Relaxed structures: GeSiN2O

Films of GeSiN2O with (010) faces were cut to different thicknesses. Each has the bulk's composition, and bare surfaces. Indices refer to the conventional cell of the ordered crystal (Cm). The in-plane lattice was held at the bulk's, and all atoms relaxed.

GeSiN2O (Cm), relaxed in PBE (GPAW):
{"group": "Cm", "cell": {"a": 10.292, "b": 3.015, "c": 4.822, "beta": 117.33}, "sites": [["Ge", "2a", 0.1778, 0.5, 0.9272], ["N", "2a", 0.2107, 0, 0.1672], ["N", "2a", 0.2922, 0.5, 0.7183], ["O", "2a", 0.494, 0, 0.6167], ["Si", "2a", 0.3253, 0, 0.5712]]}

The (010) surface of GeSiN2O (Cm), 4.5 Å film, relaxed in PBE (GPAW):
15
Lattice="9.146 -0.0007 0 -0.0495 4.8231 0 0 0 16.0038" pbc="T T F"
O 9.045 1.031 5.859
N 6.889 2.862 6.398
Ge 1.542 1.408 6.546
N 2.198 3.026 6.469
Si 7.635 1.421 6.635
N 1.967 0.331 8.002
N 7.253 0.421 8.002
Ge 6.26 3.543 8.002
Si 2.848 3.616 8.002
O 4.474 3.931 8.002
Si 7.635 1.421 9.369
Ge 1.542 1.408 9.457
N 2.198 3.026 9.534
N 6.889 2.862 9.605
O 9.045 1.031 10.145

The (010) surface of GeSiN2O (Cm), 6.0 Å film, relaxed in PBE (GPAW):
20
Lattice="9.146 -0.0007 0 -0.0495 4.8231 0 0 0 17.5057" pbc="T T F"
O 9.058 1.012 5.918
N 6.924 2.823 6.351
N 2.229 2.95 6.467
Ge 1.503 1.389 6.691
Si 7.674 1.411 6.717
Ge 6.219 3.627 7.808
O 4.464 4.13 7.841
Si 2.862 3.657 7.897
N 7.237 0.415 8.042
N 1.912 0.281 8.075
N 6.46 2.692 9.431
N 2.639 2.827 9.464
Si 7.459 1.245 9.608
Ge 1.671 1.215 9.698
O 9.062 1.718 9.665
Si 3.076 3.823 10.788
Ge 6.051 3.8 10.815
N 6.826 0.538 11.039
N 2.376 0.412 11.155
O 4.46 3.424 11.587

The (010) surface of GeSiN2O (Cm), 7.5 Å film, relaxed in PBE (GPAW):
25
Lattice="9.146 -0.0007 0 -0.0495 4.8231 0 0 0 19.0076" pbc="T T F"
O 9.041 0.959 5.881
N 6.958 2.829 6.406
N 2.159 2.958 6.509
Ge 1.507 1.353 6.597
Si 7.673 1.389 6.701
O 4.475 4.099 7.714
Si 2.901 3.641 7.919
Ge 6.205 3.596 7.873
N 1.947 0.274 8.008
N 7.222 0.401 8.034
Ge 1.667 1.31 9.504
Si 7.474 1.307 9.504
O 9.064 1.853 9.504
N 6.43 2.706 9.504
N 2.687 2.859 9.504
N 1.947 0.274 11
N 7.222 0.401 10.974
Si 2.901 3.641 11.088
Ge 6.205 3.596 11.135
O 4.475 4.099 11.293
Si 7.673 1.389 12.306
Ge 1.507 1.353 12.41
N 2.159 2.958 12.499
N 6.958 2.829 12.601
O 9.041 0.959 13.126

The (010) surface of GeSiN2O (Cm), 9.0 Å film, relaxed in PBE (GPAW):
30
Lattice="9.146 -0.0007 0 -0.0495 4.8231 0 0 0 20.5095" pbc="T T F"
O 9.054 0.925 5.911
N 6.967 2.802 6.371
N 2.146 2.953 6.508
Ge 1.507 1.346 6.637
Si 7.687 1.374 6.717
O 4.471 4.058 7.707
Ge 6.211 3.585 7.817
Si 2.887 3.631 7.913
N 1.972 0.279 8.047
N 7.208 0.388 8.046
O 9.066 1.876 9.379
Si 7.506 1.299 9.523
N 6.44 2.689 9.452
N 2.666 2.843 9.501
Ge 1.633 1.29 9.56
Ge 6.181 3.701 10.949
N 7.264 0.431 11.008
Si 2.908 3.711 10.987
N 1.891 0.278 11.057
O 4.468 4.288 11.13
N 6.52 2.69 12.463
N 2.61 2.8 12.464
Si 7.484 1.219 12.597
Ge 1.662 1.174 12.692
O 9.069 1.646 12.802
Si 3.089 3.786 13.793
Ge 6.055 3.757 13.873
N 6.743 0.541 14.002
N 2.419 0.391 14.139
O 4.456 3.337 14.598
